Relaxed structures: CsIO3

Biaxial strain was applied to CsIO3 in the (0001) plane. Positive strain is tensile. The atoms and the rest of the lattice relaxed, so that the only stress is the imposed one.

CsIO3 (R3m), relaxed in r2SCAN (VASP) (doubtful: two programs disagree under PBEsol):
{"group": "R3m", "cell": {"a": 6.619, "c": 8.088}, "sites": [["Cs", "3a", 0, 0, 0.6959], ["I", "3a", 0, 0, 0.2133], ["O", "9b", 0.1935, 0.3869, 0.9845]]}

CsIO3 (R3m), relaxed in PBEsol+D3(BJ) (VASP):
{"group": "R3m", "cell": {"a": 6.399, "c": 7.809}, "sites": [["Cs", "3a", 0, 0, 0.6917], ["I", "3a", 0, 0, 0.2089], ["O", "9b", 0.1881, 0.3761, 0.9874]]}

CsIO3 (R3m), relaxed in BLYP (SIESTA):
{"group": "R3m", "cell": {"a": 6.82, "c": 8.652}, "sites": [["Cs", "3a", 0, 0, 0.2978], ["I", "3a", 0, 0, 0.7821], ["O", "9b", 0.0424, 0.5212, 0.3524]]}

CsIO3 (R3m), -0.8% biaxial strain in the (0001) plane, relaxed in r2SCAN (VASP) (doubtful: two programs disagree under PBEsol):
{"group": "R3m", "cell": {"a": 6.568, "c": 8.131}, "sites": [["Cs", "3a", 0, 0, 0.3044], ["I", "3a", 0, 0, 0.7864], ["O", "9b", 0.0516, 0.5258, 0.3488]]}

CsIO3 (R3m), -0.8% biaxial strain in the (0001) plane, relaxed in PBEsol (GPAW) (doubtful: two programs disagree under PBEsol):
{"group": "R3m", "cell": {"a": 6.461, "c": 8.039}, "sites": [["Cs", "3a", 0, 0, 0.3077], ["I", "3a", 0, 0, 0.7887], ["O", "9b", 0.038, 0.519, 0.347]]}

CsIO3 (R3m), -0.8% biaxial strain in the (0001) plane, relaxed in BLYP (SIESTA):
{"group": "R3m", "cell": {"a": 6.765, "c": 8.698}, "sites": [["Cs", "3a", 0, 0, 0.2978], ["I", "3a", 0, 0, 0.7819], ["O", "9b", 0.0403, 0.5201, 0.3525]]}

CsIO3 (R3m), -1.6% biaxial strain in the (0001) plane, relaxed in r2SCAN (VASP) (doubtful: two programs disagree under PBEsol):
{"group": "R3m", "cell": {"a": 6.515, "c": 8.178}, "sites": [["Cs", "3a", 0, 0, 0.3048], ["I", "3a", 0, 0, 0.7861], ["O", "9b", 0.0495, 0.5248, 0.3488]]}

CsIO3 (R3m), -1.6% biaxial strain in the (0001) plane, relaxed in PBEsol (GPAW) (doubtful: two programs disagree under PBEsol):
{"group": "R3m", "cell": {"a": 6.409, "c": 8.075}, "sites": [["Cs", "3a", 0, 0, 0.3081], ["I", "3a", 0, 0, 0.7885], ["O", "9b", 0.0359, 0.5179, 0.3469]]}

CsIO3 (R3m), -1.6% biaxial strain in the (0001) plane, relaxed in BLYP (SIESTA):
{"group": "R3m", "cell": {"a": 6.711, "c": 8.747}, "sites": [["Cs", "3a", 0, 0, 0.2975], ["I", "3a", 0, 0, 0.7818], ["O", "9b", 0.0381, 0.519, 0.3526]]}

CsIO3 (R3m), -2.4% biaxial strain in the (0001) plane, relaxed in r2SCAN (VASP) (doubtful: two programs disagree under PBEsol):
{"group": "R3m", "cell": {"a": 6.462, "c": 8.231}, "sites": [["Cs", "3a", 0, 0, 0.3049], ["I", "3a", 0, 0, 0.7857], ["O", "9b", 0.0474, 0.5237, 0.3489]]}

CsIO3 (R3m), -2.4% biaxial strain in the (0001) plane, relaxed in PBEsol (GPAW) (doubtful: two programs disagree under PBEsol):
{"group": "R3m", "cell": {"a": 6.357, "c": 8.114}, "sites": [["Cs", "3a", 0, 0, 0.3084], ["I", "3a", 0, 0, 0.7884], ["O", "9b", 0.0337, 0.5168, 0.3468]]}

CsIO3 (R3m), -2.4% biaxial strain in the (0001) plane, relaxed in PBEsol+D3(BJ) (VASP):
{"group": "R3m", "cell": {"a": 6.246, "c": 7.93}, "sites": [["Cs", "3a", 0, 0, 0.3098], ["I", "3a", 0, 0, 0.7904], ["O", "9b", 0.0364, 0.5182, 0.3456]]}

CsIO3 (R3m), -2.4% biaxial strain in the (0001) plane, relaxed in BLYP (SIESTA):
{"group": "R3m", "cell": {"a": 6.656, "c": 8.804}, "sites": [["Cs", "3a", 0, 0, 0.2971], ["I", "3a", 0, 0, 0.7816], ["O", "9b", 0.0359, 0.5179, 0.3528]]}

CsIO3 (R3m), -2.4% biaxial strain in the (0001) plane, other dimensions held, relaxed in r2SCAN (VASP) (doubtful: two programs disagree under PBEsol):
{"group": "R3m", "cell": {"a": 6.462, "c": 8.092}, "sites": [["Cs", "3a", 0, 0, 0.3058], ["I", "3a", 0, 0, 0.7872], ["O", "9b", 0.0477, 0.5239, 0.3481]]}

CsIO3 (R3m), -2.4% biaxial strain in the (0001) plane, other dimensions held, relaxed in PBEsol (GPAW) (doubtful: two programs disagree under PBEsol):
{"group": "R3m", "cell": {"a": 6.357, "c": 8.004}, "sites": [["Cs", "3a", 0, 0, 0.3093], ["I", "3a", 0, 0, 0.7897], ["O", "9b", 0.0339, 0.517, 0.3461]]}

CsIO3 (R3m), -2.4% biaxial strain in the (0001) plane, other dimensions held, relaxed in BLYP (SIESTA):
{"group": "R3m", "cell": {"a": 6.656, "c": 8.656}, "sites": [["Cs", "3a", 0, 0, 0.3], ["I", "3a", 0, 0, 0.7825], ["O", "9b", 0.0362, 0.5181, 0.3516]]}
